Relaxed structures: AgAlSe2

Biaxial strain was applied to AgAlSe2 in the (001) plane. Positive strain is tensile. The atoms and the rest of the lattice relaxed, so that the only stress is the imposed one.

AgAlSe2 (P-4m2), relaxed in HSE06 (VASP):
{"group": "P-4m2", "cell": {"a": 3.946, "c": 6.352}, "sites": [["Ag", "1a", 0, 0, 0], ["Al", "1c", 0.5, 0.5, 0.5], ["Se", "2g", 0, 0.5, 0.2811]]}

AgAlSe2 (P-4m2), relaxed in PBEsol (GPAW):
{"group": "P-4m2", "cell": {"a": 3.95, "c": 6.18}, "sites": [["Ag", "1a", 0, 0, 0], ["Al", "1c", 0.5, 0.5, 0.5], ["Se", "2g", 0, 0.5, 0.2734]]}

AgAlSe2 (P-4m2), relaxed in r2SCAN+D3(BJ) (GPAW):
{"group": "P-4m2", "cell": {"a": 3.918, "c": 6.318}, "sites": [["Ag", "1a", 0, 0, 0], ["Al", "1c", 0.5, 0.5, 0.5], ["Se", "2g", 0, 0.5, 0.2794]]}

AgAlSe2 (P-4m2), -3% biaxial strain in the (001) plane, relaxed in HSE06 (VASP):
{"group": "P-4m2", "cell": {"a": 3.827, "c": 6.566}, "sites": [["Ag", "1a", 0, 0, 0], ["Al", "1c", 0.5, 0.5, 0.5], ["Se", "2g", 0, 0.5, 0.2815]]}

AgAlSe2 (P-4m2), -3% biaxial strain in the (001) plane, relaxed in PBEsol (GPAW):
{"group": "P-4m2", "cell": {"a": 3.831, "c": 6.412}, "sites": [["Ag", "1a", 0, 0, 0], ["Al", "1c", 0.5, 0.5, 0.5], ["Se", "2g", 0, 0.5, 0.2742]]}

AgAlSe2 (P-4m2), -3% biaxial strain in the (001) plane, relaxed in r2SCAN (VASP):
{"group": "P-4m2", "cell": {"a": 3.82, "c": 6.55}, "sites": [["Ag", "1a", 0, 0, 0], ["Al", "1c", 0.5, 0.5, 0.5], ["Se", "2g", 0, 0.5, 0.2804]]}

AgAlSe2 (P-4m2), -3% biaxial strain in the (001) plane, relaxed in r2SCAN+D3(BJ) (GPAW):
{"group": "P-4m2", "cell": {"a": 3.801, "c": 6.54}, "sites": [["Ag", "1a", 0, 0, 0], ["Al", "1c", 0.5, 0.5, 0.5], ["Se", "2g", 0, 0.5, 0.2799]]}

AgAlSe2 (P-4m2), -1.5% biaxial strain in the (001) plane, relaxed in HSE06 (VASP):
{"group": "P-4m2", "cell": {"a": 3.887, "c": 6.461}, "sites": [["Ag", "1a", 0, 0, 0], ["Al", "1c", 0.5, 0.5, 0.5], ["Se", "2g", 0, 0.5, 0.2813]]}

AgAlSe2 (P-4m2), -1.5% biaxial strain in the (001) plane, relaxed in PBEsol (GPAW):
{"group": "P-4m2", "cell": {"a": 3.891, "c": 6.297}, "sites": [["Ag", "1a", 0, 0, 0], ["Al", "1c", 0.5, 0.5, 0.5], ["Se", "2g", 0, 0.5, 0.2738]]}

AgAlSe2 (P-4m2), -1.5% biaxial strain in the (001) plane, relaxed in r2SCAN+D3(BJ) (GPAW):
{"group": "P-4m2", "cell": {"a": 3.859, "c": 6.43}, "sites": [["Ag", "1a", 0, 0, 0], ["Al", "1c", 0.5, 0.5, 0.5], ["Se", "2g", 0, 0.5, 0.2796]]}

AgAlSe2 (P-4m2), +1.5% biaxial strain in the (001) plane, relaxed in HSE06 (VASP):
{"group": "P-4m2", "cell": {"a": 4.005, "c": 6.242}, "sites": [["Ag", "1a", 0, 0, 0], ["Al", "1c", 0.5, 0.5, 0.5], ["Se", "2g", 0, 0.5, 0.2809]]}

AgAlSe2 (P-4m2), +1.5% biaxial strain in the (001) plane, relaxed in PBEsol (GPAW):
{"group": "P-4m2", "cell": {"a": 4.009, "c": 6.059}, "sites": [["Ag", "1a", 0, 0, 0], ["Al", "1c", 0.5, 0.5, 0.5], ["Se", "2g", 0, 0.5, 0.273]]}

AgAlSe2 (P-4m2), +1.5% biaxial strain in the (001) plane, relaxed in r2SCAN+D3(BJ) (GPAW):
{"group": "P-4m2", "cell": {"a": 3.977, "c": 6.201}, "sites": [["Ag", "1a", 0, 0, 0], ["Al", "1c", 0.5, 0.5, 0.5], ["Se", "2g", 0, 0.5, 0.2791]]}

AgAlSe2 (P-4m2), +3% biaxial strain in the (001) plane, relaxed in HSE06 (VASP):
{"group": "P-4m2", "cell": {"a": 4.064, "c": 6.129}, "sites": [["Ag", "1a", 0, 0, 0], ["Al", "1c", 0.5, 0.5, 0.5], ["Se", "2g", 0, 0.5, 0.2807]]}

AgAlSe2 (P-4m2), +3% biaxial strain in the (001) plane, relaxed in PBEsol (GPAW):
{"group": "P-4m2", "cell": {"a": 4.068, "c": 5.937}, "sites": [["Ag", "1a", 0, 0, 0], ["Al", "1c", 0.5, 0.5, 0.5], ["Se", "2g", 0, 0.5, 0.2726]]}

AgAlSe2 (P-4m2), +3% biaxial strain in the (001) plane, relaxed in r2SCAN (VASP):
{"group": "P-4m2", "cell": {"a": 4.056, "c": 6.097}, "sites": [["Ag", "1a", 0, 0, 0], ["Al", "1c", 0.5, 0.5, 0.5], ["Se", "2g", 0, 0.5, 0.2794]]}

AgAlSe2 (P-4m2), +3% biaxial strain in the (001) plane, relaxed in r2SCAN+D3(BJ) (GPAW):
{"group": "P-4m2", "cell": {"a": 4.036, "c": 6.082}, "sites": [["Ag", "1a", 0, 0, 0], ["Al", "1c", 0.5, 0.5, 0.5], ["Se", "2g", 0, 0.5, 0.2789]]}

AgAlSe2 (P-4m2), +3% biaxial strain in the (001) plane, other dimensions held, relaxed in HSE06 (VASP):
{"group": "P-4m2", "cell": {"a": 4.064, "c": 6.353}, "sites": [["Ag", "1a", 0, 0, 0], ["Al", "1c", 0.5, 0.5, 0.5], ["Se", "2g", 0, 0.5, 0.2832]]}

AgAlSe2 (P-4m2), +3% biaxial strain in the (001) plane, other dimensions held, relaxed in PBEsol (GPAW):
{"group": "P-4m2", "cell": {"a": 4.068, "c": 6.18}, "sites": [["Ag", "1a", 0, 0, 0], ["Al", "1c", 0.5, 0.5, 0.5], ["Se", "2g", 0, 0.5, 0.2744]]}

AgAlSe2 (P-4m2), +3% biaxial strain in the (001) plane, other dimensions held, relaxed in r2SCAN (VASP):
{"group": "P-4m2", "cell": {"a": 4.056, "c": 6.329}, "sites": [["Ag", "1a", 0, 0, 0], ["Al", "1c", 0.5, 0.5, 0.5], ["Se", "2g", 0, 0.5, 0.2816]]}

AgAlSe2 (P-4m2), +3% biaxial strain in the (001) plane, other dimensions held, relaxed in r2SCAN+D3(BJ) (GPAW):
{"group": "P-4m2", "cell": {"a": 4.036, "c": 6.317}, "sites": [["Ag", "1a", 0, 0, 0], ["Al", "1c", 0.5, 0.5, 0.5], ["Se", "2g", 0, 0.5, 0.2811]]}
